Relaxed structures: Tl2O

Biaxial strain was applied to a sheet of Tl2O in its plane. Positive strain is tensile. Only the atoms relaxed in the strained cells.

A sheet of Tl2O, relaxed in PBE (ABINIT):
3
Lattice="3.6023 0 0 -1.8012 3.1197 0 0 0 16.0248" pbc="T T F"
Tl 0 2.08 6.494
O 1.801 1.04 8.014
Tl 0 0 9.534

A sheet of Tl2O, relaxed in PBE+SOC (SIESTA):
3
Lattice="3.6272 0 0 -1.8136 3.1412 0 0 0 16.0248" pbc="T T F"
Tl 0 2.094 6.492
O 1.814 1.047 8.014
Tl 0 0 9.536

A sheet of Tl2O, -3% biaxial strain in its plane, relaxed in r2SCAN (VASP):
3
Lattice="3.4168 0 0 -1.7084 2.9591 0 0 0 16.0248" pbc="T T F"
Tl 0 1.973 6.456
O 1.708 0.986 8.014
Tl 0 0 9.573

A sheet of Tl2O, -3% biaxial strain in its plane, relaxed in PBEsol (Quantum ESPRESSO):
3
Lattice="3.3556 0 0 -1.6778 2.906 0 0 0 16.0248" pbc="T T F"
Tl 0 1.937 6.447
O 1.678 0.969 8.014
Tl 0 0 9.581

A sheet of Tl2O, -3% biaxial strain in its plane, relaxed in PBE (ABINIT):
3
Lattice="3.4938 0 0 -1.7469 3.0257 0 0 0 16.0248" pbc="T T F"
Tl 0 2.017 6.457
O 1.747 1.009 8.014
Tl 0 0 9.572

A sheet of Tl2O, -3% biaxial strain in its plane, relaxed in PBE+SOC (SIESTA):
3
Lattice="3.5175 0 0 -1.7588 3.0463 0 0 0 16.0248" pbc="T T F"
Tl 0 2.031 6.453
O 1.759 1.015 8.014
Tl 0 0 9.576

A sheet of Tl2O, -1.5% biaxial strain in its plane, relaxed in r2SCAN (VASP):
3
Lattice="3.4697 0 0 -1.7348 3.0048 0 0 0 16.0248" pbc="T T F"
Tl 0 2.003 6.474
O 1.735 1.002 8.014
Tl 0 0 9.554

A sheet of Tl2O, -1.5% biaxial strain in its plane, relaxed in PBEsol (Quantum ESPRESSO):
3
Lattice="3.4075 0 0 -1.7037 2.951 0 0 0 16.0248" pbc="T T F"
Tl 0 1.967 6.466
O 1.704 0.984 8.014
Tl 0 0 9.562

A sheet of Tl2O, -1.5% biaxial strain in its plane, relaxed in PBE (ABINIT):
3
Lattice="3.5478 0 0 -1.7739 3.0725 0 0 0 16.0248" pbc="T T F"
Tl 0 2.048 6.475
O 1.774 1.024 8.014
Tl 0 0 9.553

A sheet of Tl2O, -1.5% biaxial strain in its plane, relaxed in PBE+SOC (SIESTA):
3
Lattice="3.5719 0 0 -1.786 3.0934 0 0 0 16.0248" pbc="T T F"
Tl 0 2.062 6.472
O 1.786 1.031 8.014
Tl 0 0 9.556

A sheet of Tl2O, +1.5% biaxial strain in its plane, relaxed in r2SCAN (VASP):
3
Lattice="3.5753 0 0 -1.7877 3.0963 0 0 0 16.0248" pbc="T T F"
Tl 0 2.064 6.512
O 1.788 1.032 8.014
Tl 0 0 9.516

A sheet of Tl2O, +1.5% biaxial strain in its plane, relaxed in PBEsol (Quantum ESPRESSO):
3
Lattice="3.5112 0 0 -1.7556 3.0408 0 0 0 16.0248" pbc="T T F"
Tl 0 2.027 6.504
O 1.756 1.014 8.014
Tl 0 0 9.524

A sheet of Tl2O, +1.5% biaxial strain in its plane, relaxed in PBE (ABINIT):
3
Lattice="3.6559 0 0 -1.828 3.1661 0 0 0 16.0248" pbc="T T F"
Tl 0 2.111 6.513
O 1.828 1.055 8.014
Tl 0 0 9.515

A sheet of Tl2O, +1.5% biaxial strain in its plane, relaxed in PBE+SOC (SIESTA):
3
Lattice="3.6807 0 0 -1.8404 3.1876 0 0 0 16.0248" pbc="T T F"
Tl 0 2.125 6.512
O 1.84 1.063 8.014
Tl 0 0 9.517

A sheet of Tl2O, +3% biaxial strain in its plane, relaxed in r2SCAN (VASP):
3
Lattice="3.6282 0 0 -1.8141 3.1421 0 0 0 16.0248" pbc="T T F"
Tl 0 2.095 6.531
O 1.814 1.047 8.014
Tl 0 0 9.497

A sheet of Tl2O, +3% biaxial strain in its plane, relaxed in PBEsol (Quantum ESPRESSO):
3
Lattice="3.5631 0 0 -1.7816 3.0858 0 0 0 16.0248" pbc="T T F"
Tl 0 2.057 6.525
O 1.782 1.029 8.014
Tl 0 0 9.504

A sheet of Tl2O, +3% biaxial strain in its plane, relaxed in PBE (ABINIT):
3
Lattice="3.7099 0 0 -1.855 3.2129 0 0 0 16.0248" pbc="T T F"
Tl 0 2.142 6.533
O 1.855 1.071 8.014
Tl 0 0 9.495

A sheet of Tl2O, +3% biaxial strain in its plane, relaxed in PBE+SOC (SIESTA):
3
Lattice="3.7351 0 0 -1.8676 3.2347 0 0 0 16.0248" pbc="T T F"
Tl 0 2.156 6.532
O 1.868 1.078 8.014
Tl 0 0 9.497
